Relaxed structures: KBa4Sb3O

In KBa4Sb3O, every K atom was replaced by Na or Rb. Each began in the structure of KBa4Sb3O, and the atoms and the lattice relaxed within its symmetry.

RbBa4Sb3O (I4/mcm), relaxed in PBE (Quantum ESPRESSO):
{"group": "I4/mcm", "cell": {"a": 9.051, "c": 16.694}, "sites": [["Ba", "16l", 0.1563, 0.3437, 0.1545], ["O", "4b", 0, 0.5, 0.25], ["Rb", "4c", 0, 0, 0], ["Sb", "4a", 0, 0, 0.25], ["Sb", "8h", 0.1137, 0.3863, 0.5]]}

RbBa4Sb3O (I4/mcm), held on the lattice of KBa4Sb3O, relaxed in PBE (Quantum ESPRESSO):
{"group": "I4/mcm", "cell": {"a": 8.925, "c": 16.758}, "sites": [["Ba", "16l", 0.1577, 0.3423, 0.1543], ["O", "4b", 0, 0.5, 0.25], ["Rb", "4c", 0, 0, 0], ["Sb", "4a", 0, 0, 0.25], ["Sb", "8h", 0.1147, 0.3853, 0.5]]}
